Crystal record: Hf2WMoSi8 (Cmm2)

This crystal was modelled from Ta2WMoSi8 (Cmm2; itself made from WSi2 by substitution) by replacing Ta by Hf.

Structure relaxed by r2SCAN in the program VASP. Relaxed separately: PBEsol (VASP) and the machine-learned potential PET-OMAD-S.

Computing times, on virtual CPUs of a shared Intel Xeon server
Method | k-points | One run
r2SCAN (VASP) | 8×8×4 | not given
r2SCAN (GPAW) | 8×8×4 | 3.2 min on 8 CPUs
PBEsol (VASP) | 8×8×4 | not given
SCAN (VASP) | 8×8×4 | not given
PET-OMAD-S | n/a | under 1 s on 1 CPU
One run is the wall time to compute the 12-atom cell from scratch, at fixed geometry with those k-points, plus any analysis of its bands, orbitals and charges, which differs between methods.

The density of states is a broadened average over interpolated bands, and can be 20% or more from the value at the Fermi level itself.

The crystal is orthorhombic (Cmm2). Its primitive cell in extended XYZ format, in Å:
12
Lattice="2.3152 -4.0701 0 2.3152 4.0701 0 0 0 9.3556" pbc="T T T"
Si 2.315 1.351 9.315
Si 2.315 -1.351 9.315
Si 2.315 -2.705 2.176
Si 2.315 2.705 2.176
Si 2.315 1.366 4.834
Si 2.315 -1.366 4.834
Si 2.315 -2.718 7.063
Si 2.315 2.718 7.063
Mo 0 0 9.305
Hf 2.315 0 2.389
Hf 0 0 4.631
W 2.315 0 7.065

At 0 K, PET-OMAD-S finds no imaginary vibration in a supercell of 48 atoms.

Formation energy (eV/atom): r2SCAN gives −0.300, PBEsol gives −0.456, PET-OMAD-S gives −0.460
Volume per atom (Å³): r2SCAN gives 14.69, PBEsol gives 14.54, PET-OMAD-S gives 14.57
Bulk modulus (GPa): PET-OMAD-S gives 163
Density of states within 0.4 eV of E_F (states/eV per atom): r2SCAN gives 0.35, PBEsol gives 0.37

It has no band gap in r2SCAN, and the states at the Fermi level are mainly Hf d and Si p.